Relaxed structures: LaAlO3

Biaxial strain was applied to LaAlO3 in the (111) plane. Positive strain is tensile. Indices refer to the conventional cell of the ordered crystal (Pm-3m). The atoms and the rest of the lattice relaxed, so that the only stress is the imposed one.

LaAlO3 (Pm-3m), -2% biaxial strain in the (111) plane, relaxed in PBE (GPAW):
{"group": "R-3m", "cell": {"a": 5.293, "c": 6.682}, "sites": [["Al", "3b", 0, 0, 0.5], ["La", "3a", 0, 0, 0], ["O", "9e", 0, 0.5, 0]]}

LaAlO3 (Pm-3m), -1% biaxial strain in the (111) plane, relaxed in PBE (GPAW):
{"group": "R-3m", "cell": {"a": 5.347, "c": 6.648}, "sites": [["Al", "3b", 0, 0, 0.5], ["La", "3a", 0, 0, 0], ["O", "9e", 0, 0.5, 0]]}

LaAlO3 (Pm-3m), +1% biaxial strain in the (111) plane, relaxed in PBE (GPAW):
{"group": "R-3m", "cell": {"a": 5.456, "c": 6.585}, "sites": [["Al", "3b", 0, 0, 0.5], ["La", "3a", 0, 0, 0], ["O", "9e", 0, 0.5, 0]]}

LaAlO3 (Pm-3m), +2% biaxial strain in the (111) plane, relaxed in PBE (GPAW):
{"group": "R-3m", "cell": {"a": 5.51, "c": 6.555}, "sites": [["Al", "3b", 0, 0, 0.5], ["La", "3a", 0, 0, 0], ["O", "9e", 0, 0.5, 0]]}

LaAlO3 (Pm-3m), +2% biaxial strain in the (111) plane, other dimensions held, relaxed in PBE (GPAW):
{"group": "R-3m", "cell": {"a": 5.51, "c": 6.615}, "sites": [["Al", "3b", 0, 0, 0.5], ["La", "3a", 0, 0, 0], ["O", "9e", 0, 0.5, 0]]}
